TiAlC2 (R-3m)

The starting structure is that of HfTiC2 (R-3m), with Hf replaced by Al.

We optimised the atoms and lattice with plane-wave PBE in VASP, keeping the symmetry. For comparison we relaxed it with the machine-learned potential PET-OMAD-S.

Computing times, on virtual CPUs of a shared server
Method | k-points | One run
PBE (VASP) | 13×13×13 | 2.8 min on 1 CPU
PET-OMAD-S | n/a | under 1 s on 1 CPU
One run is the wall time to compute the 4-atom cell from scratch, at fixed geometry with those k-points, plus any analysis of its bands, orbitals and charges, which differs between methods.

The density of states is a broadened average over interpolated bands, and can be 20% or more from the value at the Fermi level itself. The formation energy's elemental references include diamond-cubic C. The Fermi velocity is from interpolated bands, which at times puts it 10 to 20% too low.

Property | Method and value
Formation energy (eV/atom) | PBE gives −0.130, PET-OMAD-S gives −0.156
Volume per atom (Å³) | PBE gives 10.02, PET-OMAD-S gives 9.77
Bulk modulus (GPa) | PBE gives 215, PET-OMAD-S gives 255
Density of states at E_F (states/eV per atom) | PBE gives 0.46
Shear modulus (GPa) | PBE gives 94, PET-OMAD-S gives 105
Debye temperature from elasticity (K) | PBE gives 739, PET-OMAD-S gives 780
Highest phonon at Γ (cm⁻¹) | PBE gives 675, PET-OMAD-S gives 720
Mean Fermi velocity (10⁵ m/s) | PBE gives 4.6

It has no band gap in PBE, and the states at the Fermi level are mainly C p.

At 0 K, PBE finds no imaginary vibration at the zone centre.

The crystal is trigonal (R-3m). Its primitive cell in POSCAR format:
TiAlC2
1.0
3.0759 0 0
-1.538 -2.6638 0
0 1.7759 -4.8923
C Al Ti
2 1 1
Direct
0.2494 0.4988 0.7482
0.7506 0.5012 0.2518
0 0 0
0.5 0 0.5